Tetragonal InSr2VO6 from first principles

InSr2VO6 was modelled from ScPb2VO6 (P4/mmm; itself made from PbZrO3 by substitution) by replacing Pb by Sr, then replacing Sc by In.

Structure relaxed by PBE in the program VASP. Relaxed separately: the machine-learned potential PET-MAD-S 1.6.

Computing times, on virtual CPUs of a shared server
Method | k-points | One run
PBE (VASP) | 8×8×4 | 2.1 min on 2 CPUs
TPSS (VASP) | 8×8×4 | 4.6 min on 2 CPUs
PET-MAD-S 1.6 | n/a | under 1 s on 1 CPU
One run is the wall time to compute the 10-atom cell from scratch, at fixed geometry with those k-points, plus any analysis of its bands, orbitals and charges, which differs between methods.

A machine-learned potential finds that this structure, once disturbed, distorts and gains at least 120 meV per atom. The density of states is a broadened average over interpolated bands, and can be 20% or more from the value at the Fermi level itself.

The crystal is tetragonal, P4/mmm (No. 123), with a = 4.054 Å, c = 8.061 Å. Its sites are O 2g (0, 0, 0.222), 2f (0, 1/2, 0), 2e (0, 1/2, 1/2); In 1b (0, 0, 1/2); V 1a (0, 0, 0); Sr 2h (1/2, 1/2, 0.253).

At 0 K, PET-MAD-S 1.6 finds it unstable, with imaginary vibration at the zone centre (down to 426i cm⁻¹).

Method | Formation energy (eV/atom) | Volume per atom (Å³) | Bulk modulus (GPa) | Density of states at E_F (states/eV per atom)
PBE | −2.332 | 13.25 | n/a | 0.08
PET-MAD-S 1.6 | n/a | 12.81 | 151 | n/a

It has no band gap in PBE, and the states at the Fermi level are mainly O p and V d.